Relaxed structures: ScNbCo2Sb2

In ScNbCo2Sb2, one Sc atom in 4 was replaced by Ti, Lu or Hf. All runs used one cell of 24 atoms, in which the atoms and the lattice relaxed.

Ti substituting for Sc in ScNbCo2Sb2 (R3m), 1 in 4, relaxed in LDA (VASP):
{"group": "R3m", "cell": {"a": 8.31, "c": 20.333}, "sites": [["Co", "3a", 0, 0, 0.5014], ["Co", "3a", 0, 0, 0.9952], ["Co", "9b", 0.009, 0.5045, 0.9968], ["Co", "9b", 0.1669, 0.3338, 0.8372], ["Nb", "3a", 0, 0, 0.8757], ["Nb", "9b", 0.0017, 0.5009, 0.876], ["Sb", "3a", 0, 0, 0.1237], ["Sb", "3a", 0, 0, 0.626], ["Sb", "9b", 0, 0.5, 0.6267], ["Sb", "9b", 0.0025, 0.5012, 0.1236], ["Sc", "9b", 0.0002, 0.5001, 0.3745], ["Ti", "3a", 0, 0, 0.3733]]}

Lu substituting for Sc in ScNbCo2Sb2 (R3m), 1 in 4, relaxed in LDA (VASP):
{"group": "R3m", "cell": {"a": 8.364, "c": 20.463}, "sites": [["Co", "3a", 0, 0, 0.505], ["Co", "3a", 0, 0, 0.9951], ["Co", "9b", 0.1667, 0.3334, 0.8375], ["Co", "9b", 0.168, 0.336, 0.3276], ["Lu", "3a", 0, 0, 0.3748], ["Nb", "3a", 0, 0, 0.8765], ["Nb", "9b", 0.1669, 0.3338, 0.2097], ["Sb", "3a", 0, 0, 0.1241], ["Sb", "3a", 0, 0, 0.6265], ["Sb", "9b", 0.0019, 0.501, 0.6258], ["Sb", "9b", 0.1683, 0.3367, 0.4581], ["Sc", "9b", 0, 0.5, 0.374]]}

Hf substituting for Sc in ScNbCo2Sb2 (R3m), 1 in 4, relaxed in LDA (VASP):
{"group": "R3m", "cell": {"a": 8.342, "c": 20.407}, "sites": [["Co", "3a", 0, 0, 0.0022], ["Co", "3a", 0, 0, 0.4953], ["Co", "9b", 0.0047, 0.5024, 0.4959], ["Co", "9b", 0.167, 0.334, 0.3373], ["Hf", "3a", 0, 0, 0.8744], ["Nb", "3a", 0, 0, 0.376], ["Nb", "9b", 0.0011, 0.5005, 0.376], ["Sb", "3a", 0, 0, 0.126], ["Sb", "3a", 0, 0, 0.6238], ["Sb", "9b", 0.0022, 0.5011, 0.126], ["Sb", "9b", 0.1676, 0.3351, 0.9578], ["Sc", "9b", 0.1667, 0.3334, 0.2077]]}
